Relaxed structures: AuTe2I

In AuTe2I, a fraction x of the Te atoms was replaced by P. Every composition used one cell of 8 atoms with 4 of these sites, and the atoms and the lattice relaxed.

AuTe2I (Pmma), unstable to distortion according to a learned potential, relaxed in PBEsol (VASP):
{"group": "Pmma", "cell": {"a": 12.385, "b": 4.074, "c": 4.736}, "sites": [["Au", "2c", 0, 0, 0.5], ["I", "2e", 0.25, 0, 0.2591], ["Te", "4j", 0.0839, 0.5, 0.8019]]}

AuTe2I (Pmma), unstable to distortion according to a learned potential, relaxed in optB88-vdW (SIESTA):
{"group": "Pmma", "cell": {"a": 12.602, "b": 4.141, "c": 4.805}, "sites": [["Au", "2c", 0, 0, 0.5], ["I", "2e", 0.25, 0, 0.2728], ["Te", "4j", 0.0865, 0.5, 0.8071]]}

Au2PTe3I2 (Pm), unstable to distortion according to a learned potential, relaxed in optB88-vdW (SIESTA):
{"group": "Pm", "cell": {"a": 4.602, "b": 4.076, "c": 12.679, "beta": 92.41}, "sites": [["Au", "1a", 0.482, 0, 0.996], ["Au", "1a", 0.5568, 0, 0.5151], ["I", "1a", 0.232, 0, 0.7413], ["I", "1a", 0.7309, 0, 0.2501], ["P", "1b", 0.8308, 0.5, 0.576], ["Te", "1b", 0.1793, 0.5, 0.0864], ["Te", "1b", 0.206, 0.5, 0.4309], ["Te", "1b", 0.7821, 0.5, 0.9042]]}

AuPTeI (Pmc21), unstable to distortion according to a learned potential, relaxed in optB88-vdW (SIESTA):
{"group": "Pmc2_1", "cell": {"a": 3.972, "b": 4.486, "c": 12.709}, "sites": [["Au", "2a", 0, 0.4193, 0.5133], ["I", "2a", 0, 0.2266, 0.2388], ["P", "2b", 0.5, 0.1395, 0.5752], ["Te", "2b", 0.5, 0.2366, 0.9228]]}

Au2P3TeI2 (Pm), unstable to distortion according to a learned potential, relaxed in optB88-vdW (SIESTA):
{"group": "Pm", "cell": {"a": 4.354, "b": 3.887, "c": 12.596, "beta": 94.13}, "sites": [["Au", "1a", 0.4759, 0, 0.0046], ["Au", "1a", 0.5567, 0, 0.4804], ["I", "1a", 0.17, 0, 0.2468], ["I", "1a", 0.7902, 0, 0.7664], ["P", "1b", 0.1406, 0.5, 0.945], ["P", "1b", 0.8098, 0.5, 0.0657], ["P", "1b", 0.8322, 0.5, 0.4146], ["Te", "1b", 0.2246, 0.5, 0.5766]]}

AuP2I (Pmma), unstable to distortion according to a learned potential, relaxed in optB88-vdW (SIESTA):
{"group": "Pmma", "cell": {"a": 12.269, "b": 3.764, "c": 4.304}, "sites": [["Au", "2c", 0, 0, 0.5], ["I", "2e", 0.25, 0, 0.1559], ["P", "4j", 0.0654, 0.5, 0.8309]]}
